Relaxed structures: Fe2Pd6CuAg

In Fe2Pd6CuAg, every Pd atom was replaced by Li or Pt. Each began in the structure of Fe2Pd6CuAg, and the atoms and the lattice relaxed within its symmetry.

Fe2Pd6CuAg (Cm), spin-polarized, relaxed in r2SCAN (VASP):
{"group": "Cm", "cell": {"a": 11.194, "b": 2.792, "c": 9.318, "beta": 98.18}, "sites": [["Ag", "2a", 0.4495, 0.5, 0.8557], ["Cu", "2a", 0.0542, 0, 0.1475], ["Fe", "2a", 0.1504, 0, 0.458], ["Fe", "2a", 0.3449, 0.5, 0.5355], ["Pd", "2a", 0.0397, 0.5, 0.6395], ["Pd", "2a", 0.157, 0.5, 0.9538], ["Pd", "2a", 0.2398, 0.5, 0.2633], ["Pd", "2a", 0.249, 0, 0.7316], ["Pd", "2a", 0.3567, 0, 0.0665], ["Pd", "2a", 0.4588, 0, 0.3484]]}

Fe2Li6CuAg (Cm), spin-polarized, relaxed in PBEsol (VASP):
{"group": "Cm", "cell": {"a": 10.49, "b": 2.719, "c": 9.956, "beta": 96.28}, "sites": [["Ag", "2a", 0.4543, 0.5, 0.8068], ["Cu", "2a", 0.0542, 0, 0.2014], ["Fe", "2a", 0.175, 0, 0.4367], ["Fe", "2a", 0.3147, 0.5, 0.5497], ["Li", "2a", 0.0479, 0.5, 0.6097], ["Li", "2a", 0.1263, 0.5, 0.9869], ["Li", "2a", 0.233, 0, 0.7601], ["Li", "2a", 0.261, 0.5, 0.2402], ["Li", "2a", 0.3872, 0, 0.0334], ["Li", "2a", 0.4464, 0, 0.3751]]}

Fe2Pt6CuAg (Cm), spin-polarized, relaxed in PBEsol (VASP):
{"group": "Cm", "cell": {"a": 11.867, "b": 2.729, "c": 8.982, "beta": 101.14}, "sites": [["Ag", "2a", 0.4511, 0.5, 0.8552], ["Cu", "2a", 0.0512, 0, 0.1495], ["Fe", "2a", 0.1413, 0, 0.4475], ["Fe", "2a", 0.3558, 0.5, 0.5464], ["Pt", "2a", 0.049, 0.5, 0.6432], ["Pt", "2a", 0.1557, 0.5, 0.9507], ["Pt", "2a", 0.2403, 0.5, 0.2672], ["Pt", "2a", 0.2523, 0, 0.728], ["Pt", "2a", 0.3512, 0, 0.0617], ["Pt", "2a", 0.452, 0, 0.3507]]}

Fe2Li6CuAg (Cm), held on the lattice of Fe2Pd6CuAg, spin-polarized, relaxed in r2SCAN (VASP):
{"group": "Cm", "cell": {"a": 11.196, "b": 2.793, "c": 9.316, "beta": 98.18}, "sites": [["Ag", "2a", 0.4455, 0.5, 0.8215], ["Cu", "2a", 0.0615, 0, 0.1864], ["Fe", "2a", 0.1687, 0, 0.4469], ["Fe", "2a", 0.323, 0.5, 0.5413], ["Li", "2a", 0.0408, 0.5, 0.6258], ["Li", "2a", 0.1273, 0.5, 0.9765], ["Li", "2a", 0.2381, 0, 0.7528], ["Li", "2a", 0.2548, 0.5, 0.2462], ["Li", "2a", 0.3844, 0, 0.0437], ["Li", "2a", 0.456, 0, 0.3589]]}

Fe2Li6CuAg (Cm), held on the lattice of Fe2Pd6CuAg, spin-polarized, relaxed in PBEsol (VASP):
{"group": "Cm", "cell": {"a": 11.273, "b": 2.747, "c": 9.128, "beta": 99.36}, "sites": [["Ag", "2a", 0.4471, 0.5, 0.8199], ["Cu", "2a", 0.0599, 0, 0.1879], ["Fe", "2a", 0.1714, 0, 0.4467], ["Fe", "2a", 0.3199, 0.5, 0.542], ["Li", "2a", 0.0428, 0.5, 0.6233], ["Li", "2a", 0.1282, 0.5, 0.9763], ["Li", "2a", 0.2398, 0, 0.7511], ["Li", "2a", 0.2544, 0.5, 0.248], ["Li", "2a", 0.3828, 0, 0.0428], ["Li", "2a", 0.4535, 0, 0.362]]}
